Relaxed structures: Pb10S9Se

A uniaxial stress strained Pb10S9Se along [001]. Positive strain is tensile. Indices refer to the conventional cell of the ordered crystal (C2/m). On the cubic axes of the simpler crystal in which S and Se aren't told apart, [001] is of the type <110>. The atoms and the rest of the lattice relaxed, so that the only stress is the imposed one.

Pb10S9Se (C2/m), +1.5% uniaxial strain along [001], relaxed in r2SCAN (VASP):
{"group": "C2/m", "cell": {"a": 30.267, "b": 4.203, "c": 8.602, "beta": 98.18}, "sites": [["Pb", "4i", 0.0001, 0, 0.7429], ["Pb", "4i", 0.1006, 0.5, 0.5505], ["Pb", "4i", 0.1018, 0.5, 0.051], ["Pb", "4i", 0.1999, 0, 0.3504], ["Pb", "4i", 0.2, 0, 0.8495], ["S", "2d", 0, 0.5, 0.5], ["S", "4i", 0.1002, 0, 0.7994], ["S", "4i", 0.1007, 0, 0.3005], ["S", "4i", 0.1998, 0.5, 0.5999], ["S", "4i", 0.2009, 0.5, 0.1007], ["Se", "2b", 0, 0.5, 0]]}

Pb10S9Se (C2/m), +1.5% uniaxial strain along [001], relaxed in PBEsol (VASP):
{"group": "C2/m", "cell": {"a": 29.912, "b": 4.149, "c": 8.496, "beta": 98.17}, "sites": [["Pb", "4i", 0, 0, 0.2573], ["Pb", "4i", 0.1005, 0.5, 0.5504], ["Pb", "4i", 0.1018, 0.5, 0.051], ["Pb", "4i", 0.1999, 0, 0.8496], ["Pb", "4i", 0.2, 0, 0.3504], ["S", "2d", 0, 0.5, 0.5], ["S", "4i", 0.1001, 0, 0.7996], ["S", "4i", 0.1006, 0, 0.3005], ["S", "4i", 0.1999, 0.5, 0.5999], ["S", "4i", 0.2009, 0.5, 0.1007], ["Se", "2b", 0, 0.5, 0]]}

Pb10S9Se (C2/m), +3% uniaxial strain along [001], relaxed in r2SCAN (VASP):
{"group": "C2/m", "cell": {"a": 30.243, "b": 4.169, "c": 8.729, "beta": 98.3}, "sites": [["Pb", "4i", 0.0001, 0, 0.7429], ["Pb", "4i", 0.1007, 0.5, 0.5509], ["Pb", "4i", 0.1017, 0.5, 0.0514], ["Pb", "4i", 0.1999, 0, 0.3504], ["Pb", "4i", 0.2, 0, 0.8495], ["S", "2d", 0, 0.5, 0.5], ["S", "4i", 0.1002, 0, 0.7991], ["S", "4i", 0.1007, 0, 0.3002], ["S", "4i", 0.1998, 0.5, 0.5999], ["S", "4i", 0.2008, 0.5, 0.1008], ["Se", "2b", 0, 0.5, 0]]}

Pb10S9Se (C2/m), +3% uniaxial strain along [001], relaxed in PBEsol (VASP):
{"group": "C2/m", "cell": {"a": 29.894, "b": 4.114, "c": 8.622, "beta": 98.29}, "sites": [["Pb", "4i", 0, 0, 0.7428], ["Pb", "4i", 0.1005, 0.5, 0.5503], ["Pb", "4i", 0.1018, 0.5, 0.0509], ["Pb", "4i", 0.1999, 0, 0.8495], ["Pb", "4i", 0.2, 0, 0.3503], ["S", "2d", 0, 0.5, 0.5], ["S", "4i", 0.1002, 0, 0.7995], ["S", "4i", 0.1006, 0, 0.3004], ["S", "4i", 0.1999, 0.5, 0.5998], ["S", "4i", 0.2009, 0.5, 0.1007], ["Se", "2b", 0, 0.5, 0]]}

Pb10S9Se (C2/m), +4.5% uniaxial strain along [001], relaxed in r2SCAN (VASP) (doubtful: the cell's symmetry or starting geometry may have kept it from a lower structure):
{"group": "C2/m", "cell": {"a": 30.211, "b": 4.137, "c": 8.857, "beta": 98.42}, "sites": [["Pb", "4i", 0.0001, 0, 0.7429], ["Pb", "4i", 0.1008, 0.5, 0.5514], ["Pb", "4i", 0.1017, 0.5, 0.0518], ["Pb", "4i", 0.1999, 0, 0.3491], ["Pb", "4i", 0.2, 0, 0.8482], ["S", "2d", 0, 0.5, 0.5], ["S", "4i", 0.1002, 0, 0.7981], ["S", "4i", 0.1008, 0, 0.2994], ["S", "4i", 0.1998, 0.5, 0.6014], ["S", "4i", 0.2009, 0.5, 0.1023], ["Se", "2b", 0, 0.5, 0]]}

Pb10S9Se (C2/m), +4.5% uniaxial strain along [001], relaxed in PBEsol (VASP):
{"group": "C2/m", "cell": {"a": 29.871, "b": 4.078, "c": 8.747, "beta": 98.42}, "sites": [["Pb", "4i", 0, 0, 0.7428], ["Pb", "4i", 0.1006, 0.5, 0.5502], ["Pb", "4i", 0.1018, 0.5, 0.0507], ["Pb", "4i", 0.1999, 0, 0.8494], ["Pb", "4i", 0.2, 0, 0.3502], ["S", "2d", 0, 0.5, 0.5], ["S", "4i", 0.1002, 0, 0.7995], ["S", "4i", 0.1006, 0, 0.3005], ["S", "4i", 0.1999, 0.5, 0.5999], ["S", "4i", 0.2009, 0.5, 0.1008], ["Se", "2b", 0, 0.5, 0]]}

Pb10S9Se (C2/m), +4.5% uniaxial strain along [001], other dimensions held, relaxed in r2SCAN (VASP) (doubtful: the cells may differ in a second way, such as a distortion that only some of them made, so their differences needn't come from the stated change):
{"group": "C2/m", "cell": {"a": 30.314, "b": 4.238, "c": 8.857, "beta": 98.41}, "sites": [["Pb", "4i", 0.0002, 0, 0.7429], ["Pb", "4i", 0.1002, 0.5, 0.5626], ["Pb", "4i", 0.1017, 0.5, 0.0643], ["Pb", "4i", 0.1998, 0, 0.3633], ["Pb", "4i", 0.2002, 0, 0.8619], ["S", "2d", 0, 0.5, 0.5], ["S", "4i", 0.0997, 0, 0.7862], ["S", "4i", 0.1009, 0, 0.2879], ["S", "4i", 0.1994, 0.5, 0.5858], ["S", "4i", 0.2008, 0.5, 0.086], ["Se", "2b", 0, 0.5, 0]]}

Pb10S9Se (C2/m), +4.5% uniaxial strain along [001], other dimensions held, relaxed in PBEsol (VASP):
{"group": "C2/m", "cell": {"a": 29.952, "b": 4.186, "c": 8.747, "beta": 98.4}, "sites": [["Pb", "4i", 0, 0, 0.7429], ["Pb", "4i", 0.1005, 0.5, 0.5506], ["Pb", "4i", 0.1019, 0.5, 0.0513], ["Pb", "4i", 0.1999, 0, 0.8496], ["Pb", "4i", 0.2, 0, 0.3506], ["S", "2d", 0, 0.5, 0.5], ["S", "4i", 0.1002, 0, 0.7993], ["S", "4i", 0.1006, 0, 0.3004], ["S", "4i", 0.1998, 0.5, 0.5999], ["S", "4i", 0.2009, 0.5, 0.1007], ["Se", "2b", 0, 0.5, 0]]}
